Relaxed structures: YRuGa5

One point defect at a time was put into YRuGa5: Ru-on-Y antisite; He interstitial. The perfect cell has 28 atoms. Its lattice was held, and the atoms relaxed.

YRuGa5 (P4/mmm), relaxed in LDA (our DFT code):
{"group": "P4/mmm", "cell": {"a": 4.206, "c": 6.778}, "sites": [["Ga", "1c", 0.5, 0.5, 0], ["Ga", "4i", 0, 0.5, 0.3037], ["Ru", "1b", 0, 0, 0.5], ["Y", "1a", 0, 0, 0]]}

A neutral Ru-on-Y antisite in YRuGa5 (P4/mmm), 28-atom cell, relaxed in r2SCAN (our DFT code):
{"group": "I4/mmm", "cell": {"a": 8.561, "c": 13.754}, "sites": [["Ga", "8h", 0.241, 0.241, 0], ["Ga", "16n", 0, 0.2419, 0.1479], ["Ga", "16n", 0, 0.2531, 0.3452], ["Ru", "2a", 0, 0, 0], ["Ru", "4d", 0, 0.5, 0.25], ["Ru", "4e", 0, 0, 0.2504], ["Y", "2b", 0, 0, 0.5], ["Y", "4c", 0, 0.5, 0]]}

A neutral Ru-on-Y antisite in YRuGa5 (P4/mmm), 28-atom cell, relaxed in PBEsol (GPAW):
{"group": "I4/mmm", "cell": {"a": 8.494, "c": 13.719}, "sites": [["Ga", "8h", 0.2426, 0.2426, 0], ["Ga", "16n", 0, 0.2432, 0.1472], ["Ga", "16n", 0, 0.2523, 0.3466], ["Ru", "2a", 0, 0, 0], ["Ru", "4d", 0, 0.5, 0.25], ["Ru", "4e", 0, 0, 0.2494], ["Y", "2b", 0, 0, 0.5], ["Y", "4c", 0, 0.5, 0]]}

A neutral Ru-on-Y antisite in YRuGa5 (P4/mmm), 28-atom cell, relaxed in LDA (our DFT code):
{"group": "I4/mmm", "cell": {"a": 8.413, "c": 13.556}, "sites": [["Ga", "8h", 0.2424, 0.2424, 0], ["Ga", "16n", 0, 0.2432, 0.1466], ["Ga", "16n", 0, 0.2521, 0.3466], ["Ru", "2a", 0, 0, 0], ["Ru", "4d", 0, 0.5, 0.25], ["Ru", "4e", 0, 0, 0.2487], ["Y", "2b", 0, 0, 0.5], ["Y", "4c", 0, 0.5, 0]]}

A neutral He interstitial in YRuGa5 (P4/mmm), 28-atom cell, relaxed in r2SCAN (our DFT code):
{"group": "I4/mmm", "cell": {"a": 8.561, "c": 13.754}, "sites": [["Ga", "4d", 0, 0.5, 0.25], ["Ga", "4e", 0, 0, 0.2536], ["Ga", "16n", 0, 0.2478, 0.0973], ["Ga", "16n", 0, 0.2609, 0.4033], ["He", "2b", 0, 0, 0.5], ["Ru", "8h", 0.248, 0.248, 0], ["Y", "8f", 0.25, 0.25, 0.25]]}

A neutral He interstitial in YRuGa5 (P4/mmm), 28-atom cell, relaxed in PBEsol (GPAW):
{"group": "I4/mmm", "cell": {"a": 8.494, "c": 13.719}, "sites": [["Ga", "4d", 0, 0.5, 0.25], ["Ga", "4e", 0, 0, 0.2539], ["Ga", "16n", 0, 0.2473, 0.0987], ["Ga", "16n", 0, 0.259, 0.4023], ["He", "2b", 0, 0, 0.5], ["Ru", "8h", 0.2479, 0.2479, 0], ["Y", "8f", 0.25, 0.25, 0.25]]}

A neutral He interstitial in YRuGa5 (P4/mmm), 28-atom cell, relaxed in LDA (our DFT code):
{"group": "I4/mmm", "cell": {"a": 8.413, "c": 13.556}, "sites": [["Ga", "4d", 0, 0.5, 0.25], ["Ga", "4e", 0, 0, 0.2541], ["Ga", "16n", 0, 0.2472, 0.0989], ["Ga", "16n", 0, 0.2593, 0.4022], ["He", "2b", 0, 0, 0.5], ["Ru", "8h", 0.2478, 0.2478, 0], ["Y", "8f", 0.25, 0.25, 0.25]]}
